Relaxed structures: CoTe2

In CoTe2, every Co atom was replaced by Ni, Rh or Ir. Each began in the structure of CoTe2, and the atoms and the lattice relaxed within its symmetry.

CoTe2 (P-3m1), relaxed in rev-vdW-DF2 (VASP):
{"group": "P-3m1", "cell": {"a": 3.759, "c": 5.495}, "sites": [["Co", "1a", 0, 0, 0], ["Te", "2d", "1/3", "2/3", 0.2421]]}

CoTe2 (P-3m1), relaxed in LDA (Quantum ESPRESSO):
{"group": "P-3m1", "cell": {"a": 3.721, "c": 5.31}, "sites": [["Co", "1a", 0, 0, 0], ["Te", "2d", "1/3", "2/3", 0.2464]]}

RhTe2 (P-3m1), relaxed in rev-vdW-DF2 (VASP):
{"group": "P-3m1", "cell": {"a": 3.932, "c": 5.409}, "sites": [["Rh", "1a", 0, 0, 0], ["Te", "2d", "1/3", "2/3", 0.2562]]}

IrTe2 (P-3m1), relaxed in rev-vdW-DF2 (VASP):
{"group": "P-3m1", "cell": {"a": 3.962, "c": 5.432}, "sites": [["Ir", "1a", 0, 0, 0], ["Te", "2d", "1/3", "2/3", 0.2543]]}

IrTe2 (P-3m1), relaxed in LDA (Quantum ESPRESSO):
{"group": "P-3m1", "cell": {"a": 3.928, "c": 5.285}, "sites": [["Ir", "1a", 0, 0, 0], ["Te", "2d", "1/3", "2/3", 0.2589]]}

RhTe2 (P-3m1), held on the lattice of CoTe2, relaxed in rev-vdW-DF2 (VASP):
{"group": "P-3m1", "cell": {"a": 3.759, "c": 5.495}, "sites": [["Rh", "1a", 0, 0, 0], ["Te", "2d", "1/3", "2/3", 0.2674]]}

RhTe2 (P-3m1), held on the lattice of CoTe2, relaxed in LDA (Quantum ESPRESSO):
{"group": "P-3m1", "cell": {"a": 3.721, "c": 5.31}, "sites": [["Rh", "1a", 0, 0, 0], ["Te", "2d", "1/3", "2/3", 0.2737]]}
